Nb5WPtAl (Pmm2)

This crystal was modelled from V6PtAl (Pm-3) by replacing V by W, then replacing 83.3% of the W by Nb in an ordered pattern.

Method
The geometry is from r2SCAN (VASP, 450 eV cutoff) under symmetry constraints. Single-point runs followed with the hybrid HSE06 (VASP). Values from PBEsol (VASP) and the machine-learned potential PET-OMat-S follow a separate relaxation.

Computing times, on virtual CPUs of a shared AMD EPYC server
Method | k-points | One run
r2SCAN (VASP) | 8×8×8 | 3.8 min on 4 CPUs
PBEsol (VASP) | 8×8×8 | 3 min on 2 CPUs
r2SCAN+rVV10 (VASP) | 8×8×8 | 5 min on 2 CPUs
HSE06 (VASP) | 6×6×6 | 21 min on 16 CPUs
PET-OMat-S | n/a | under 1 s on 1 CPU
One run is the wall time to compute the 8-atom cell from scratch, at fixed geometry with those k-points, plus any analysis of its bands, orbitals and charges, which differs between methods. HSE06 (VASP) takes its exact exchange from every second k-point along each axis.

HSE06 tends to make a metal's bands too wide and its moments too large, so a GGA is often nearer to measurement. The density of states is a broadened average over interpolated bands, and can be 20% or more from the value at the Fermi level itself.

Structure
{"space_group": "Pmm2 (No. 25)", "abc_angstrom": [5.125, 5.132, 5.162], "angles": [90, 90, 90], "sites": [["Al", "1d", 0.5, 0.5, 0.4984], ["Nb", "2e", 0.2473, 0, 0.493], ["Nb", "2h", 0.5, 0.2496, 0.0035], ["W", "1b", 0, 0.5, 0.2557], ["Nb", "1b", 0, 0.5, 0.7533], ["Pt", "1a", 0, 0, 0.9996]]}

Properties
Property | r2SCAN | HSE06 | PBEsol | PET-OMat-S
Formation energy (eV/atom) | −0.297 | n/a | −0.269 | −0.268
Volume per atom (Å³) | 16.97 | n/a | 16.61 | 17.30
Bulk modulus (GPa) | n/a | n/a | n/a | 177
Density of states within 0.4 eV of E_F (states/eV per atom) | 1.10 | 0.87 | 1.13 | n/a

It has no band gap in r2SCAN, and the states at the Fermi level are mainly Nb d. It has none in HSE06 either.

Stability
At 0 K, PET-OMat-S finds no imaginary vibration in a supercell of 64 atoms. Its r2SCAN energy of mixing from W6PtAl and Nb6PtAl in the Pm-3 structure is +17 meV/atom.